Computed properties of MoBiF (P-6m2)

MoBiF was built from MoAsF (P-6m2; itself made from MoS2 by substitution) by replacing As by Sb, then replacing Sb by Bi.

How was it computed?
Structure relaxed by rev-vdW-DF2 in the program VASP.

Computing times, on virtual CPUs of a shared server
Method | k-points | One run
rev-vdW-DF2 (VASP) | 14×14×3 | not given
r2SCAN (GPAW) | 14×14×3 | 6.7 min on 6 CPUs
One run is the wall time to compute the 6-atom cell from scratch, at fixed geometry with those k-points, plus any analysis of its bands, orbitals and charges, which differs between methods.

A machine-learned potential finds that this structure, once disturbed, distorts and gains at least 225 meV per atom. The density of states is a broadened average over interpolated bands, and can be 20% or more from the value at the Fermi level itself. The spins were started parallel, and another order may lie lower.

Where are the atoms?
The crystal is hexagonal (P-6m2). Its primitive cell in JSON:
{"lattice_angstrom": [[3.221, 0.0, 0.0], [-1.6105, 2.7895, 0.0], [0.0, 0.0, 13.026]], "species": ["F", "F", "Bi", "Bi", "Mo", "Mo"], "fractional": [[0.6667, 0.3333, 0.3997], [0.6667, 0.3333, 0.6003], [0.3333, 0.6667, 0.1716], [0.3333, 0.6667, 0.8284], [0.6667, 0.3333, 0.0], [0.3333, 0.6667, 0.5]]}

What does the calculation predict?
Method | Formation energy (eV/atom) | Spin moment per atom (μB) | Volume per atom (Å³) | Density of states at E_F (states/eV per atom)
rev-vdW-DF2 | −0.322 | 0.35 | 19.51 | 0.78

It has no band gap in rev-vdW-DF2, and the states at the Fermi level are mainly Mo d.